Crystal record: Pt4Mn3Fe (I4/mmm)

This crystal was derived from NiFe (P4/mmm) by replacing 75% of the Fe by Mn in an ordered pattern, then replacing Ni by Pt.

PBEsol: plane-wave DFT (our DFT code), gave the structure
r2SCAN: meta-GGA DFT (our DFT code), relaxed for itself
r2SCAN-L: meta-GGA DFT (VASP), at the PBEsol geometry

Computing times, on virtual CPUs of a shared AMD EPYC server
Method | k-points | One run
PBEsol (our DFT code) | 12×12×12 | 1.8 min on 2 CPUs
r2SCAN (our DFT code) | 12×12×12 | 1.9 min on 2 CPUs
r2SCAN-L (VASP) | 12×12×12 | not given
PBEsol+DMFT (w2dynamics) | 10×10×10 | not given
One run is the wall time to compute the 8-atom cell from scratch, at fixed geometry with those k-points, plus any analysis of its bands, orbitals and charges, which differs between methods. DMFT's k-points and times are for primitive cells, which can have fewer atoms, and one run covers its bands and all the iterations of its loop.

The formation energy's elemental references include antiferromagnetic fcc Mn. r2SCAN-L is an orbital-free form of r2SCAN, which takes the density's Laplacian in place of the kinetic energy density. The density of states is a broadened average over interpolated bands, and can be 20% or more from the value at the Fermi level itself. Bulk Pt4Mn3Fe was computed with parallel spins. At its relaxed geometry under PBEsol, the lower of two antiparallel starts ends about 250 meV per magnetic atom lower, so the moment, gap and stability given are not the ground state's.

Property | PBEsol | r2SCAN | r2SCAN-L
Formation energy (eV/atom) | −0.202 | −0.575 | n/a
Spin moment per atom (μB) | 1.89 | 2.16 | 2.02
Volume per atom (Å³) | 13.99 | 14.79 | n/a
Bulk modulus (GPa) | 170 | 185 | n/a
Density of states at E_F (states/eV per atom) | 1.00 | 0.40 | 0.57
Shear modulus (GPa) | 73 | 76 | n/a
Debye temperature from elasticity (K) | 306 | 316 | n/a
Highest phonon at Γ (cm⁻¹) | 266 | 253 | n/a

It has no band gap in PBEsol, and the states at the Fermi level are mainly Mn d, Pt d and Fe d. The hybrid HSE06 in our DFT code has no result, as it relaxes the parent to another structure. The machine-learned potential SevenNet-l3i5 has no result, as it relaxes the parent to another structure. Dynamical mean-field theory (PBEsol+DMFT in w2dynamics; U = 6.6 eV and J = 0.82 eV on Fe d; U = 6 eV and J = 0.76 eV on Mn d) describes the paramagnet at 600 K. Such results depend on U and J. The paramagnet is a bad metal, in which d electrons of Mn scatter too strongly to form quasiparticles, so it has no mass enhancement. It has unscreened d moments of up to 3.8 μB.

At 0 K, PBEsol finds no imaginary vibration at the zone centre.

The crystal is tetragonal, I4/mmm (No. 139), with a = 5.567 Å, c = 7.225 Å. Its sites are Mn 4c (0, 1/2, 0), 2b (0, 0, 1/2); Fe 2a (0, 0, 0); Pt 8f (1/4, 1/4, 1/4).